Relaxed structures: Rh3CuAl4

In Rh3CuAl4, every Rh atom was replaced by Co, Ir or Pt. Each began in the structure of Rh3CuAl4, and the atoms and the lattice relaxed within its symmetry.

Rh3CuAl4 (Pmmm), relaxed in PBEsol (VASP):
{"group": "Pmmm", "cell": {"a": 2.943, "b": 4.215, "c": 8.464}, "sites": [["Al", "1f", 0.5, 0.5, 0], ["Al", "1h", 0.5, 0.5, 0.5], ["Al", "2s", 0.5, 0, 0.2504], ["Cu", "1c", 0, 0, 0.5], ["Rh", "1a", 0, 0, 0], ["Rh", "2r", 0, 0.5, 0.2501]]}

Co3CuAl4 (Pmmm), spin-polarized, relaxed in r2SCAN (VASP):
{"group": "Pmmm", "cell": {"a": 2.92, "b": 4.019, "c": 8.061}, "sites": [["Al", "1f", 0.5, 0.5, 0], ["Al", "1h", 0.5, 0.5, 0.5], ["Al", "2s", 0.5, 0, 0.2388], ["Co", "1a", 0, 0, 0], ["Co", "2r", 0, 0.5, 0.255], ["Cu", "1c", 0, 0, 0.5]]}

Co3CuAl4 (Pmmm), spin-polarized, relaxed in PBEsol (VASP):
{"group": "Pmmm", "cell": {"a": 2.824, "b": 4.058, "c": 8.136}, "sites": [["Al", "1f", 0.5, 0.5, 0], ["Al", "1h", 0.5, 0.5, 0.5], ["Al", "2s", 0.5, 0, 0.2414], ["Co", "1a", 0, 0, 0], ["Co", "2r", 0, 0.5, 0.2495], ["Cu", "1c", 0, 0, 0.5]]}

Ir3CuAl4 (Pmmm), unstable to distortion according to a learned potential, relaxed in PBEsol (VASP):
{"group": "Pmmm", "cell": {"a": 2.94, "b": 4.252, "c": 8.522}, "sites": [["Al", "1f", 0.5, 0.5, 0], ["Al", "1h", 0.5, 0.5, 0.5], ["Al", "2s", 0.5, 0, 0.2522], ["Cu", "1c", 0, 0, 0.5], ["Ir", "1a", 0, 0, 0], ["Ir", "2r", 0, 0.5, 0.2505]]}

Pt3CuAl4 (Pmmm), relaxed in PBEsol (VASP):
{"group": "Pmmm", "cell": {"a": 3.283, "b": 4.128, "c": 8.259}, "sites": [["Al", "1f", 0.5, 0.5, 0], ["Al", "1h", 0.5, 0.5, 0.5], ["Al", "2s", 0.5, 0, 0.2541], ["Cu", "1c", 0, 0, 0.5], ["Pt", "1a", 0, 0, 0], ["Pt", "2r", 0, 0.5, 0.2545]]}

Co3CuAl4 (Pmmm), held on the lattice of Rh3CuAl4, spin-polarized, relaxed in r2SCAN (VASP):
{"group": "Pmmm", "cell": {"a": 2.951, "b": 4.219, "c": 8.471}, "sites": [["Al", "1f", 0.5, 0.5, 0], ["Al", "1h", 0.5, 0.5, 0.5], ["Al", "2s", 0.5, 0, 0.235], ["Co", "1a", 0, 0, 0], ["Co", "2r", 0, 0.5, 0.2569], ["Cu", "1c", 0, 0, 0.5]]}

Co3CuAl4 (Pmmm), held on the lattice of Rh3CuAl4, spin-polarized, relaxed in PBEsol (VASP):
{"group": "Pmmm", "cell": {"a": 2.943, "b": 4.215, "c": 8.464}, "sites": [["Al", "1f", 0.5, 0.5, 0], ["Al", "1h", 0.5, 0.5, 0.5], ["Al", "2s", 0.5, 0, 0.2381], ["Co", "1a", 0, 0, 0], ["Co", "2r", 0, 0.5, 0.25], ["Cu", "1c", 0, 0, 0.5]]}
